Relaxed structures: Ni2AsBi

In Ni2AsBi, one Bi atom in 8 was replaced by In or Pb. All runs used one cell of 32 atoms, in which the atoms and the lattice relaxed.

In substituting for Bi in Ni2AsBi (P-6m2), 1 in 8, relaxed in PBEsol (VASP):
{"group": "P-6m2", "cell": {"a": 7.576, "c": 10.457}, "sites": [["As", "2h", "1/3", "2/3", 0.2487], ["As", "6n", 0.3301, 0.1651, 0.2469], ["Bi", "1b", 0, 0, 0.5], ["Bi", "3j", 0.5004, 0.0009, 0], ["Bi", "3k", 0.0006, 0.5003, 0.5], ["In", "1a", 0, 0, 0], ["Ni", "2i", "2/3", "1/3", 0.1378], ["Ni", "2i", "2/3", "1/3", 0.3637], ["Ni", "6n", 0.1651, 0.3302, 0.1347], ["Ni", "6n", 0.1672, 0.3345, 0.3616]]}

Pb substituting for Bi in Ni2AsBi (P-6m2), 1 in 8, relaxed in PBEsol (VASP):
{"group": "P-6m2", "cell": {"a": 7.592, "c": 10.487}, "sites": [["As", "2h", "1/3", "2/3", 0.2505], ["As", "6n", 0.3324, 0.1662, 0.2489], ["Bi", "1b", 0, 0, 0.5], ["Bi", "3j", 0.0001, 0.5, 0], ["Bi", "3k", 0.5002, 0.0004, 0.5], ["Ni", "2i", "2/3", "1/3", 0.1367], ["Ni", "2i", "2/3", "1/3", 0.3626], ["Ni", "6n", 0.1668, 0.3336, 0.1372], ["Ni", "6n", 0.1668, 0.3336, 0.3632], ["Pb", "1a", 0, 0, 0]]}
